Relaxed structures: LiC6

Biaxial strain was applied to LiC6 in the (0001) plane. Positive strain is tensile. The atoms and the rest of the lattice relaxed, so that the only stress is the imposed one.

LiC6 (P6/mmm), relaxed in rSCAN (VASP):
{"group": "P6/mmm", "cell": {"a": 4.3, "c": 3.643}, "sites": [["C", "6k", 0, 0.3336, 0.5], ["Li", "1a", 0, 0, 0]]}

LiC6 (P6/mmm), relaxed in WC (SIESTA):
{"group": "P6/mmm", "cell": {"a": 4.368, "c": 3.696}, "sites": [["C", "6k", 0, 0.3337, 0.5], ["Li", "1a", 0, 0, 0]]}

LiC6 (P6/mmm), -3% biaxial strain in the (0001) plane, relaxed in PBEsol (GPAW) (doubtful):
{"group": "P6/mmm", "cell": {"a": 4.18, "c": 3.667}, "sites": [["C", "6k", 0, 0.3336, 0.5], ["Li", "1a", 0, 0, 0]]}

LiC6 (P6/mmm), -1.5% biaxial strain in the (0001) plane, relaxed in PBEsol (GPAW):
{"group": "P6/mmm", "cell": {"a": 4.245, "c": 3.662}, "sites": [["C", "6k", 0, 0.3337, 0.5], ["Li", "1a", 0, 0, 0]]}

LiC6 (P6/mmm), +1.5% biaxial strain in the (0001) plane, relaxed in PBEsol (GPAW):
{"group": "P6/mmm", "cell": {"a": 4.374, "c": 3.652}, "sites": [["C", "6k", 0, 0.3337, 0.5], ["Li", "1a", 0, 0, 0]]}

LiC6 (P6/mmm), +3% biaxial strain in the (0001) plane, relaxed in PBEsol (GPAW):
{"group": "P6/mmm", "cell": {"a": 4.439, "c": 3.649}, "sites": [["C", "6k", 0, 0.3337, 0.5], ["Li", "1a", 0, 0, 0]]}

LiC6 (P6/mmm), +3% biaxial strain in the (0001) plane, relaxed in PBE (VASP):
{"group": "P6/mmm", "cell": {"a": 4.455, "c": 3.733}, "sites": [["C", "6k", 0, 0.3336, 0.5], ["Li", "1a", 0, 0, 0]]}

LiC6 (P6/mmm), +3% biaxial strain in the (0001) plane, relaxed in rSCAN (VASP):
{"group": "P6/mmm", "cell": {"a": 4.429, "c": 3.639}, "sites": [["C", "6k", 0, 0.3336, 0.5], ["Li", "1a", 0, 0, 0]]}

LiC6 (P6/mmm), +3% biaxial strain in the (0001) plane, relaxed in WC (SIESTA):
{"group": "P6/mmm", "cell": {"a": 4.5, "c": 3.7}, "sites": [["C", "6k", 0, 0.3337, 0.5], ["Li", "1a", 0, 0, 0]]}

LiC6 (P6/mmm), +3% biaxial strain in the (0001) plane, other dimensions held, relaxed in PBEsol (GPAW):
{"group": "P6/mmm", "cell": {"a": 4.439, "c": 3.657}, "sites": [["C", "6k", 0, 0.3337, 0.5], ["Li", "1a", 0, 0, 0]]}
